Relaxed structures: HfSnPtTe6

Hydrostatic pressure was applied to HfSnPtTe6. The atoms and the lattice relaxed at each pressure.

HfSnPtTe6 (P3m1), at 1.5 GPa, relaxed in r2SCAN+D3(BJ) (VASP):
{"group": "P3m1", "cell": {"a": 4.024, "c": 18.104}, "sites": [["Hf", "1a", 0, 0, 0.6555], ["Pt", "1a", 0, 0, 0.3294], ["Sn", "1a", 0, 0, 0.0145], ["Te", "1b", "1/3", "2/3", 0.1143], ["Te", "1b", "1/3", "2/3", 0.4034], ["Te", "1b", "1/3", "2/3", 0.7491], ["Te", "1c", "2/3", "1/3", 0.2548], ["Te", "1c", "2/3", "1/3", 0.5607], ["Te", "1c", "2/3", "1/3", 0.9183]]}

HfSnPtTe6 (P3m1), at 1.5 GPa, relaxed in rev-vdW-DF2 (VASP):
{"group": "P3m1", "cell": {"a": 4.034, "c": 17.946}, "sites": [["Hf", "1a", 0, 0, 0.6556], ["Pt", "1a", 0, 0, 0.3306], ["Sn", "1a", 0, 0, 0.0131], ["Te", "1b", "1/3", "2/3", 0.1175], ["Te", "1b", "1/3", "2/3", 0.4059], ["Te", "1b", "1/3", "2/3", 0.7508], ["Te", "1c", "2/3", "1/3", 0.2537], ["Te", "1c", "2/3", "1/3", 0.5589], ["Te", "1c", "2/3", "1/3", 0.914]]}

HfSnPtTe6 (P3m1), at 3 GPa, relaxed in r2SCAN+D3(BJ) (VASP):
{"group": "P3m1", "cell": {"a": 3.999, "c": 17.762}, "sites": [["Hf", "1a", 0, 0, 0.6557], ["Pt", "1a", 0, 0, 0.3304], ["Sn", "1a", 0, 0, 0.0134], ["Te", "1b", "1/3", "2/3", 0.1151], ["Te", "1b", "1/3", "2/3", 0.4059], ["Te", "1b", "1/3", "2/3", 0.751], ["Te", "1c", "2/3", "1/3", 0.2541], ["Te", "1c", "2/3", "1/3", 0.559], ["Te", "1c", "2/3", "1/3", 0.9154]]}

HfSnPtTe6 (P3m1), at 3 GPa, relaxed in rev-vdW-DF2 (VASP):
{"group": "P3m1", "cell": {"a": 4.002, "c": 17.722}, "sites": [["Hf", "1a", 0, 0, 0.656], ["Pt", "1a", 0, 0, 0.3313], ["Sn", "1a", 0, 0, 0.0119], ["Te", "1b", "1/3", "2/3", 0.1178], ["Te", "1b", "1/3", "2/3", 0.408], ["Te", "1b", "1/3", "2/3", 0.7526], ["Te", "1c", "2/3", "1/3", 0.2531], ["Te", "1c", "2/3", "1/3", 0.5579], ["Te", "1c", "2/3", "1/3", 0.9115]]}

HfSnPtTe6 (P3m1), at 4.5 GPa, relaxed in r2SCAN+D3(BJ) (VASP):
{"group": "P3m1", "cell": {"a": 3.975, "c": 17.52}, "sites": [["Hf", "1a", 0, 0, 0.656], ["Pt", "1a", 0, 0, 0.331], ["Sn", "1a", 0, 0, 0.0125], ["Te", "1b", "1/3", "2/3", 0.1157], ["Te", "1b", "1/3", "2/3", 0.4077], ["Te", "1b", "1/3", "2/3", 0.7526], ["Te", "1c", "2/3", "1/3", 0.2533], ["Te", "1c", "2/3", "1/3", 0.5579], ["Te", "1c", "2/3", "1/3", 0.9133]]}

HfSnPtTe6 (P3m1), at 4.5 GPa, relaxed in rev-vdW-DF2 (VASP):
{"group": "P3m1", "cell": {"a": 3.971, "c": 17.568}, "sites": [["Hf", "1a", 0, 0, 0.6562], ["Pt", "1a", 0, 0, 0.3319], ["Sn", "1a", 0, 0, 0.011], ["Te", "1b", "1/3", "2/3", 0.1181], ["Te", "1b", "1/3", "2/3", 0.4097], ["Te", "1b", "1/3", "2/3", 0.7539], ["Te", "1c", "2/3", "1/3", 0.2525], ["Te", "1c", "2/3", "1/3", 0.557], ["Te", "1c", "2/3", "1/3", 0.9095]]}
